Monoclinic HfTi2TaO8 from first principles

This crystal was built from HfTi2VO8 (Pm; itself made from TiO2 by substitution) by replacing V by Ta.

How was it computed?
Our DFT code relaxed the cell in r2SCAN, with our DFT code's soft PAW datasets, plane waves to 500 eV, Gaussian smearing of 0.1 eV. A copy was also relaxed with PBEsol (our DFT code) and the machine-learned potential MACE-MPA-0.

Computing times, on virtual CPUs of a shared Intel Xeon (Granite Rapids) server
Method | k-points | One run
r2SCAN (our DFT code) | 8×11×4 | 2 min on 16 CPUs
r2SCAN (VASP) | 8×11×4 | not given
PBEsol (our DFT code) | 8×11×4 | 98 s on 12 CPUs
r2SCAN (our DFT code, second run) | 8×11×4 | 3.4 min on 6 CPUs
HSE06 (our DFT code) | 4×6×2 | 2.4 min on 12 CPUs
MACE-MPA-0 | n/a | under 1 s on 1 CPU
One run is the wall time to compute the 12-atom cell from scratch, at fixed geometry with those k-points, plus any analysis of its bands, orbitals and charges, which differs between methods.

r2SCAN tends to overstate a metal's moments. The density of states is a broadened average over interpolated bands, and can be 20% or more from the value at the Fermi level itself. The spins were started parallel, and another order may lie lower.

Where are the atoms?
The crystal is monoclinic (Pm). Its primitive cell in POSCAR format:
HfTi2TaO8
1.0
4.7095 0 0.0354
0 3.0781 0
0.0298 0 9.4418
O Ti Ta Hf
8 2 1 1
Direct
0.3043 0.5 0.6503
0.2072 0 0.8967
0.7987 0 0.5962
0.6938 0.5 0.8411
0.3104 0.5 0.1624
0.1877 0 0.4053
0.7941 0 0.1008
0.6914 0.5 0.3496
0.5005 0 0.2596
0.9979 0.5 0.4861
0.5048 0 0.7401
0.0092 0.5 0.0118

What does the calculation predict?
Property | Method and value
Formation energy (eV/atom) | r2SCAN gives −3.318, PBEsol gives −3.103
Spin moment per atom (μB) | r2SCAN gives 0.08, PBEsol gives 0.07
Volume per atom (Å³) | r2SCAN gives 11.41, PBEsol gives 11.28, MACE-MPA-0 gives 11.65
Bulk modulus (GPa) | MACE-MPA-0 gives 173
Density of states within 0.4 eV of E_F (states/eV per atom) | r2SCAN gives 0.26, PBEsol gives 0.42

It has no band gap in r2SCAN, and the states at the Fermi level are mainly Ti d.

What is known of its stability?
At 0 K, MACE-MPA-0 finds no imaginary vibration in a supercell of 48 atoms.